Tetragonal Mg4Mo2N from first principles

Mg4Mo2N was built from Mg4Bi2N (I4/mmm) by replacing Bi by Mo.

VASP relaxed the cell in r2SCAN, with PBE PAW potentials (N, Mg, Mo_sv), a 520 eV cutoff, Gaussian smearing of 0.1 eV. That geometry also served for the hybrid HSE03 (VASP). A copy was also relaxed with PBEsol (VASP) and the machine-learned potential PET-OMat-S.

Computing times, on virtual CPUs of a shared Intel Xeon server
Method | k-points | One run
r2SCAN (VASP) | 9×9×9 | 4.1 min on 1 CPU
PBEsol (VASP) | 9×9×9 | 2 min on 1 CPU
TM (VASP) | 9×9×9 | 19 min on 2 CPUs
HSE03 (VASP) | 8×8×8 | 9.4 min on 16 CPUs
PET-OMat-S | n/a | under 1 s on 1 CPU
One run is the wall time to compute the 7-atom cell from scratch, at fixed geometry with those k-points, plus any analysis of its bands, orbitals and charges, which differs between methods. HSE03 (VASP) takes its exact exchange from every second k-point along each axis.

An atom moved by 1.0 Å as the cell relaxed, so its bonds may not be those that it was built with. The cell's proportions changed by 33% as it relaxed. A machine-learned potential finds that this structure, once disturbed, distorts and gains at least 266 meV per atom. HSE03 tends to make a metal's bands too wide and its moments too large, so a GGA is often nearer to measurement. HSE03 is the screened hybrid HSE with about the range that was first printed for it, which is shorter than HSE06's. The density of states is a broadened average over interpolated bands, and can be 20% or more from the value at the Fermi level itself.

The crystal is tetragonal (I4/mmm). Its primitive cell in extended XYZ format, in Å:
7
Lattice="0 -3.7607 0 -3.7607 0 0 1.8804 -1.8804 -8.5483" pbc="T T T"
N 0 0 0
Mg 0 -1.88 0
Mg -1.88 0 0
Mg -1.88 -1.88 -6.359
Mg 0 -3.761 -2.189
Mo -1.88 -1.88 -3.679
Mo 0 -3.761 -4.87

Formation energy (eV/atom): r2SCAN gives 0.346, PBEsol gives 0.409, PET-OMat-S gives 0.391
Volume per atom (Å³): r2SCAN gives 17.27, PBEsol gives 17.24, PET-OMat-S gives 17.83
Density of states at E_F (states/eV per atom): r2SCAN gives 0.49, HSE03 gives 0.38, PBEsol gives 0.54
Highest phonon at Γ (cm⁻¹): PBEsol gives 968, PET-OMat-S gives 933

It has no band gap in r2SCAN, and the states at the Fermi level are mainly Mo d. It has none in HSE03 either.

At 0 K, r2SCAN finds a vibration that is very soft or unstable. In r2SCAN it is unstable against its elements.